Computed properties of Lu4Al3N7 (R3m)

This crystal was modelled from Sc4In3N7 (R3m; itself made from ScN by substitution) by replacing In by Al, then replacing Sc by Lu.

We optimised the atoms and lattice with plane-wave PBEsol in our DFT code, keeping the symmetry. For comparison we relaxed it with the hybrid HSE06 (our DFT code) and the machine-learned potential PET-OMat-S.

Computing times, on virtual CPUs of a shared AMD EPYC server
Method | k-points | One run
PBEsol (our DFT code) | 11×11×11 | 3.8 min on 1 CPU
r2SCAN (our DFT code) | 11×11×11 | 1.8 min on 2 CPUs
HISS (our DFT code) | 10×10×10 | 2.1 min on 16 CPUs
HSE06 (our DFT code) | 10×10×10 | 1.9 min on 16 CPUs
HSE06 (VASP) | 6×6×6 | not given
PET-OMat-S | n/a | under 1 s on 1 CPU
One run is the wall time to compute the 14-atom cell from scratch, at fixed geometry with those k-points, plus any analysis of its bands, orbitals and charges, which differs between methods.

The crystal is trigonal (R3m). Its primitive cell in fractional coordinates:
a, b, c = 3.158, 3.158, 17.988 Å; α, β, γ = 90°, 95.04°, 120°
N 0.2804 0.6402 0.9205
N 0.8433 0.9216 0.7649
N 0.4257 0.2128 0.6385
N 0.008 0.504 0.512
N 0.5709 0.7855 0.3564
N 0.1544 0.0772 0.2316
N 0.7174 0.3587 0.076
Lu 0.9989 0.9994 0.9983
Lu 0.5618 0.2809 0.8426
Lu 0.2894 0.1447 0.4341
Lu 0.436 0.718 0.154
Al 0.1353 0.5677 0.703
Al 0.7161 0.8581 0.5742
Al 0.8625 0.4313 0.2938

Lu has 6 N at 2.29 to 2.30 Å; Al has 6 N at 2.13 to 2.16 Å.

At 0 K, PBEsol finds no imaginary vibration at the zone centre.

Property | PBEsol | HSE06 | PET-OMat-S
Band gap (eV) | 0.03 | 1.18 | n/a
Formation energy (eV/atom) | −1.513 | −1.446 | −1.491
Volume per atom (Å³) | 11.04 | 11.21 | 11.29
Bulk modulus (GPa) | n/a | n/a | 195
Harmonic-mean electron mass (m_e) | n/a | 0.321 | n/a
Harmonic-mean hole mass (m_e) | n/a | 0.38 | n/a

The hybrid HISS in our DFT code disagrees on the band gap, giving 1.65 eV.